Relaxed structures: Al3AsSb2

Hydrostatic pressure was applied to Al3AsSb2. The atoms and the lattice relaxed at each pressure.

Al3AsSb2 (Imm2), relaxed in r2SCAN (VASP):
{"group": "Imm2", "cell": {"a": 4.254, "b": 12.758, "c": 6.006}, "sites": [["Al", "2a", 0, 0, 0.0238], ["Al", "4d", 0, 0.3429, 0.9878], ["As", "2b", 0, 0.5, 0.7478], ["Sb", "4d", 0, 0.1652, 0.7514]]}

Al3AsSb2 (Imm2), at 1.5 GPa, relaxed in r2SCAN (VASP):
{"group": "Imm2", "cell": {"a": 4.221, "b": 12.661, "c": 5.96}, "sites": [["Al", "2a", 0, 0, 0.0241], ["Al", "4d", 0, 0.343, 0.9877], ["As", "2b", 0, 0.5, 0.7473], ["Sb", "4d", 0, 0.1652, 0.7516]]}

Al3AsSb2 (Imm2), at 1.5 GPa, relaxed in PBEsol (VASP):
{"group": "Imm2", "cell": {"a": 4.216, "b": 12.637, "c": 5.946}, "sites": [["Al", "2a", 0, 0, 0.0239], ["Al", "4d", 0, 0.343, 0.988], ["As", "2b", 0, 0.5, 0.7466], ["Sb", "4d", 0, 0.1653, 0.7518]]}

Al3AsSb2 (Imm2), at 3 GPa, relaxed in r2SCAN (VASP):
{"group": "Imm2", "cell": {"a": 4.191, "b": 12.573, "c": 5.917}, "sites": [["Al", "2a", 0, 0, 0.0244], ["Al", "4d", 0, 0.3431, 0.9876], ["As", "2b", 0, 0.5, 0.7469], ["Sb", "4d", 0, 0.1652, 0.7518]]}

Al3AsSb2 (Imm2), at 3 GPa, relaxed in PBEsol (VASP):
{"group": "Imm2", "cell": {"a": 4.186, "b": 12.546, "c": 5.901}, "sites": [["Al", "2a", 0, 0, 0.9759], ["Al", "4d", 0, 0.3431, 0.0121], ["As", "2b", 0, 0.5, 0.254], ["Sb", "4d", 0, 0.1653, 0.248]]}

Al3AsSb2 (Imm2), at 4.5 GPa, relaxed in r2SCAN (VASP):
{"group": "Imm2", "cell": {"a": 4.165, "b": 12.493, "c": 5.878}, "sites": [["Al", "2a", 0, 0, 0.9754], ["Al", "4d", 0, 0.3432, 0.0126], ["As", "2b", 0, 0.5, 0.2536], ["Sb", "4d", 0, 0.1652, 0.248]]}

Al3AsSb2 (Imm2), at 4.5 GPa, relaxed in PBEsol (VASP):
{"group": "Imm2", "cell": {"a": 4.158, "b": 12.463, "c": 5.861}, "sites": [["Al", "2a", 0, 0, 0.0244], ["Al", "4d", 0, 0.3432, 0.9878], ["As", "2b", 0, 0.5, 0.7456], ["Sb", "4d", 0, 0.1654, 0.7522]]}

Al3AsSb2 (Imm2), at 6 GPa, relaxed in r2SCAN (VASP):
{"group": "Imm2", "cell": {"a": 4.14, "b": 12.419, "c": 5.842}, "sites": [["Al", "2a", 0, 0, 0.9751], ["Al", "4d", 0, 0.3433, 0.0126], ["As", "2b", 0, 0.5, 0.254], ["Sb", "4d", 0, 0.1652, 0.2478]]}

Al3AsSb2 (Imm2), at 6 GPa, relaxed in PBEsol (VASP):
{"group": "Imm2", "cell": {"a": 4.133, "b": 12.387, "c": 5.823}, "sites": [["Al", "2a", 0, 0, 0.0246], ["Al", "4d", 0, 0.3434, 0.9877], ["As", "2b", 0, 0.5, 0.7451], ["Sb", "4d", 0, 0.1654, 0.7524]]}
